Crystal record: TaW2MoC4 (Amm2)

This crystal was modelled from TaW2MoN4 (Amm2; itself made from WN by substitution) by replacing N by C.

r2SCAN: meta-GGA DFT (VASP), gave the structure
PET-OMat-S: machine-learned potential, relaxed for itself

Computing times, on virtual CPUs of a shared server
Method | k-points | One run
r2SCAN (VASP) | 14×8×8 | not given
r2SCAN (GPAW) | 14×8×8 | 6.8 min on 8 CPUs
PET-OMat-S | n/a | under 1 s on 1 CPU
One run is the wall time to compute the 8-atom cell from scratch, at fixed geometry with those k-points, plus any analysis of its bands, orbitals and charges, which differs between methods.

The density of states is a broadened average over interpolated bands, and can be 20% or more from the value at the Fermi level itself. The formation energy's elemental references include diamond-cubic C.

Property | Method and value
Formation energy (eV/atom) | r2SCAN gives −0.227, PET-OMat-S gives −0.226
Volume per atom (Å³) | r2SCAN gives 10.69, PET-OMat-S gives 10.75
Bulk modulus (GPa) | PET-OMat-S gives 343
Density of states at E_F (states/eV per atom) | r2SCAN gives 0.36

It has no band gap in r2SCAN.

At 0 K, PET-OMat-S finds no imaginary vibration in a supercell of 16 atoms.

The crystal is orthorhombic (Amm2). Its primitive cell in fractional coordinates:
a, b, c = 2.846, 5.895, 5.895 Å; α, β, γ = 59.86°, 90°, 90°
C 0 0.3399 0.8316
C 0 0.8316 0.3399
C 0 0.3322 0.3322
C 0 0.8298 0.8298
Mo 0.5 0.5008 0.5008
Ta 0.5 0.0002 0.0002
W 0.5 0.4996 0.9993
W 0.5 0.9993 0.4996